Relaxed structures: HgMg4S5

In HgMg4S5, one S atom in 15 (site 2 of 5) was replaced by P, Cl or Br. All runs used one cell of 30 atoms, in which the atoms and the lattice relaxed.

HgMg4S5 (Cm), relaxed in r2SCAN (VASP):
{"group": "Cm", "cell": {"a": 7.009, "b": 4.047, "c": 16.571, "beta": 98.1}, "sites": [["Hg", "2a", 0.2676, 0, 0.803], ["Mg", "2a", 0.0012, 0, 0.0037], ["Mg", "2a", 0.2337, 0.5, 0.2009], ["Mg", "2a", 0.3642, 0.5, 0.593], ["Mg", "2a", 0.4661, 0, 0.398], ["S", "2a", 0.0155, 0.5, 0.547], ["S", "2a", 0.0512, 0, 0.1533], ["S", "2a", 0.2835, 0.5, 0.3504], ["S", "2a", 0.3196, 0, 0.9587], ["S", "2a", 0.414, 0.5, 0.7421]]}

HgMg4S5 (Cm), relaxed in PBEsol (VASP):
{"group": "Cm", "cell": {"a": 7.004, "b": 4.044, "c": 16.483, "beta": 98.14}, "sites": [["Hg", "2a", 0.2675, 0, 0.8023], ["Mg", "2a", 0.0009, 0, 0.0025], ["Mg", "2a", 0.2335, 0.5, 0.2004], ["Mg", "2a", 0.3644, 0.5, 0.5937], ["Mg", "2a", 0.4661, 0, 0.3982], ["S", "2a", 0.0158, 0.5, 0.5479], ["S", "2a", 0.051, 0, 0.1529], ["S", "2a", 0.2836, 0.5, 0.3507], ["S", "2a", 0.3193, 0, 0.9576], ["S", "2a", 0.4146, 0.5, 0.7437]]}

P substituting for S (site 2 of 5) in HgMg4S5 (Cm), 1 in 15, spin-polarized, relaxed in r2SCAN (VASP):
30
Lattice="-6.0578 -3.5006 0.0006 -6.0551 3.4959 0.0013 2.021 -1.1668 -16.4685" pbc="T T T"
Mg -6.052 -1.168 -16.399
Mg -2.023 -1.165 -16.389
Mg -4.034 2.326 -16.399
S -6.048 -1.166 -13.938
S -2.024 -1.164 -13.933
S -4.035 2.322 -13.938
Mg -6.055 -3.501 -13.172
Mg -8.074 -0.005 -13.171
Mg -4.038 -0.002 -13.13
S -8.073 -0.005 -10.721
S -4.036 -0.003 -10.66
S 0.003 -0.001 -10.722
Mg -4.037 -2.359 -9.92
Mg -8.053 -2.324 -9.92
Mg -6.076 1.175 -9.92
S -4.039 -2.38 -7.474
S -8.036 -2.312 -7.473
S -6.095 1.186 -7.473
Mg -4.036 -0.003 -6.901
Mg -8.074 -0.003 -6.632
Mg 0 -0.001 -6.633
P -4.037 -0.002 -4.381
S -8.073 0.001 -4.153
S -0.002 -0.004 -4.155
Hg -5.904 -1.087 -3.246
Hg -2.165 -1.083 -3.238
Hg -4.03 2.157 -3.246
S -10.092 -1.162 -0.671
S -6.063 -1.175 -0.672
S -2.018 -1.168 -0.668

P substituting for S (site 2 of 5) in HgMg4S5 (Cm), 1 in 15, spin-polarized, relaxed in PBEsol (VASP):
30
Lattice="-6.051 -3.4943 0.0001 -6.0503 3.4931 0.0001 2.017 -1.1645 -16.3812" pbc="T T T"
Mg -6.046 -1.163 -16.332
Mg -2.022 -1.162 -16.321
Mg -4.033 2.323 -16.332
S -6.041 -1.16 -13.872
S -2.025 -1.16 -13.865
S -4.033 2.318 -13.872
Mg -6.049 -3.494 -13.112
Mg -8.067 -0.003 -13.112
Mg -4.035 0 -13.059
S -8.067 -0.002 -10.664
S 0.001 0 -10.664
S -4.034 0 -10.587
Mg -4.034 -2.359 -9.862
Mg -8.042 -2.316 -9.862
Mg -6.076 1.179 -9.862
S -4.035 -2.383 -7.419
S -8.023 -2.302 -7.419
S -6.098 1.192 -7.419
Mg -4.035 0 -6.882
Mg -8.069 0 -6.573
Mg -0.001 0 -6.573
P -4.034 0 -4.363
S -8.066 0 -4.095
S 0 -0.001 -4.096
Hg -5.905 -1.083 -3.24
Hg -2.162 -1.081 -3.239
Hg -4.032 2.161 -3.24
S -10.08 -1.159 -0.688
S -6.055 -1.172 -0.688
S -2.017 -1.165 -0.687

Cl substituting for S (site 2 of 5) in HgMg4S5 (Cm), 1 in 15, spin-polarized, relaxed in r2SCAN (VASP):
30
Lattice="-6.0683 -3.5036 0 -6.0683 3.5035 0 2.0227 -1.1678 -16.7215" pbc="T T T"
Mg -6.069 -1.168 -16.56
Mg -2.023 -1.168 -16.594
Mg -4.046 2.336 -16.56
S -6.068 -1.168 -14.109
S -2.023 -1.168 -14.134
S -4.045 2.335 -14.109
Mg -8.091 0.004 -13.334
Mg -4.042 -0.002 -13.331
Mg -0.004 -0.002 -13.334
S -8.09 0.001 -10.883
S -4.044 -0.001 -10.879
S -0.001 -0.001 -10.883
Mg -8.089 -2.334 -10.098
Mg -4.046 -2.338 -10.098
Mg -6.068 1.168 -10.098
S -8.09 -2.335 -7.652
S -4.046 -2.338 -7.652
S -6.07 1.169 -7.653
Mg -8.091 0 -6.887
Mg -4.046 0 -6.918
Mg 0 0 -6.887
Cl -4.049 0.002 -4.546
S -8.089 -0.001 -4.422
S 0.002 -0.002 -4.422
Hg -6.295 -1.301 -3.162
Hg -1.8 -1.296 -3.162
Hg -10.111 -0.905 -3.162
S -10.114 -1.167 -0.612
S -6.07 -1.168 -0.612
S -2.023 -1.168 -0.609

Cl substituting for S (site 2 of 5) in HgMg4S5 (Cm), 1 in 15, spin-polarized, relaxed in PBEsol (VASP):
30
Lattice="-6.0705 -3.5049 -0.0004 -6.0704 3.5048 -0.0007 2.0219 -1.1674 -16.5896" pbc="T T T"
Mg -6.072 -1.168 -16.457
Mg -2.024 -1.168 -16.487
Mg -4.048 2.338 -16.457
S -6.071 -1.168 -14.007
S -2.024 -1.168 -14.03
S -4.047 2.337 -14.007
Mg -8.095 0.004 -13.239
Mg -4.044 -0.002 -13.242
Mg -0.004 -0.002 -13.239
S -8.095 0.002 -10.786
S -4.047 0 -10.791
S -0.003 0 -10.786
Mg -4.049 -2.334 -10.015
Mg -6.069 1.167 -10.015
Mg -2.026 1.169 -10.015
S -4.049 -2.33 -7.569
S -6.068 1.167 -7.57
S -2.03 1.167 -7.569
Mg -8.096 0.001 -6.83
Mg -4.049 0.001 -6.826
Mg -0.002 0.001 -6.829
S -8.092 -0.001 -4.363
Cl -4.049 0.001 -4.436
S 0.002 -0.001 -4.362
Hg -6.294 -1.3 -3.155
Hg -1.802 -1.296 -3.156
Hg -10.115 -0.909 -3.155
S -6.07 -1.168 -0.635
S -2.023 -1.169 -0.634
S -4.047 2.336 -0.635

Br substituting for S (site 2 of 5) in HgMg4S5 (Cm), 1 in 15, spin-polarized, relaxed in r2SCAN (VASP):
30
Lattice="-6.0797 -3.5103 -0.0001 -6.0795 3.51 -0.0003 2.0259 -1.1697 -16.7748" pbc="T T T"
Mg -2.028 -1.169 -16.653
Mg -6.079 -1.169 -16.592
Mg -4.054 2.339 -16.592
S -2.029 -1.169 -14.185
S -6.078 -1.169 -14.142
S -4.053 2.338 -14.142
Mg -8.107 0.008 -13.383
Mg -4.047 -0.004 -13.372
Mg -0.007 -0.004 -13.383
S -8.107 0.003 -10.931
S -4.051 -0.001 -10.915
S -0.003 -0.001 -10.931
Mg -8.102 -2.335 -10.149
Mg -4.055 -2.347 -10.149
Mg -6.084 1.173 -10.149
S -8.099 -2.335 -7.702
S -4.055 -2.349 -7.702
S -6.088 1.175 -7.702
Mg -4.054 0 -7.016
Mg -8.107 0.001 -6.925
Mg -0.001 0.001 -6.925
S -8.104 -0.001 -4.459
Br -4.053 0 -4.472
S 0.002 -0.001 -4.459
Hg -6.392 -1.353 -3.134
Hg -1.713 -1.351 -3.134
Hg -10.131 -0.808 -3.134
S -10.132 -1.159 -0.593
S -6.089 -1.176 -0.593
S -2.018 -1.175 -0.592

Br substituting for S (site 2 of 5) in HgMg4S5 (Cm), 1 in 15, spin-polarized, relaxed in PBEsol (VASP):
30
Lattice="-6.0842 -3.5127 -0.0002 -6.0843 3.5127 -0.0005 2.0271 -1.1703 -16.633" pbc="T T T"
Mg -6.085 -1.17 -16.48
Mg -2.03 -1.17 -16.534
Mg -4.057 2.342 -16.48
S -2.03 -1.17 -14.07
S -6.082 -1.17 -14.03
S -4.056 2.34 -14.03
Mg -8.112 0.007 -13.282
Mg -4.05 -0.003 -13.271
Mg -0.006 -0.003 -13.282
S -8.113 0.004 -10.829
S -4.055 -0.001 -10.813
S -0.004 -0.001 -10.828
Mg -8.108 -2.336 -10.06
Mg -4.059 -2.348 -10.06
Mg -6.089 1.174 -10.06
S -4.058 -2.351 -7.612
S -8.106 -2.335 -7.613
S -6.094 1.176 -7.612
Mg -8.114 0.001 -6.851
Mg -4.057 0.001 -6.95
Mg -0.002 0.001 -6.85
S -6.083 -3.512 -4.38
S -8.112 -0.001 -4.38
Br -4.055 -0.001 -4.386
Hg -6.365 -1.334 -3.13
Hg -1.744 -1.335 -3.129
Hg -10.14 -0.846 -3.131
S -10.14 -1.162 -0.615
S -6.092 -1.176 -0.615
S -2.022 -1.175 -0.614
